Relaxed structures: Ca2ZnO3

Biaxial strain was applied to Ca2ZnO3 in the (001) plane. Positive strain is tensile. Indices refer to the conventional cell of the ordered crystal (Immm). On the cubic axes of the simpler crystal in which Ca and Zn aren't told apart, (001) is of the type {110}. The atoms and the rest of the lattice relaxed, so that the only stress is the imposed one.

Ca2ZnO3 (Immm), +1.2% biaxial strain in the (001) plane, relaxed in PBE (VASP):
{"group": "Immm", "cell": {"a": 3.333, "b": 4.817, "c": 9.737}, "sites": [["Ca", "4i", 0, 0, 0.3355], ["O", "2d", 0, 0.5, 0], ["O", "4j", 0, 0.5, 0.3457], ["Zn", "2a", 0, 0, 0]]}

Ca2ZnO3 (Immm), +2.4% biaxial strain in the (001) plane, relaxed in PBE (VASP):
{"group": "Immm", "cell": {"a": 3.373, "b": 4.874, "c": 9.674}, "sites": [["Ca", "4i", 0, 0, 0.3352], ["O", "2d", 0, 0.5, 0], ["O", "4j", 0, 0.5, 0.3456], ["Zn", "2a", 0, 0, 0]]}

Ca2ZnO3 (Immm), +3.6% biaxial strain in the (001) plane, relaxed in PBE (VASP):
{"group": "Immm", "cell": {"a": 3.412, "b": 4.931, "c": 9.617}, "sites": [["Ca", "4i", 0, 0, 0.3349], ["O", "2d", 0, 0.5, 0], ["O", "4j", 0, 0.5, 0.3455], ["Zn", "2a", 0, 0, 0]]}

Ca2ZnO3 (Immm), +3.6% biaxial strain in the (001) plane, other dimensions held, relaxed in PBE (VASP):
{"group": "Immm", "cell": {"a": 3.412, "b": 4.931, "c": 9.807}, "sites": [["Ca", "4i", 0, 0, 0.3359], ["O", "2d", 0, 0.5, 0], ["O", "4j", 0, 0.5, 0.3454], ["Zn", "2a", 0, 0, 0]]}
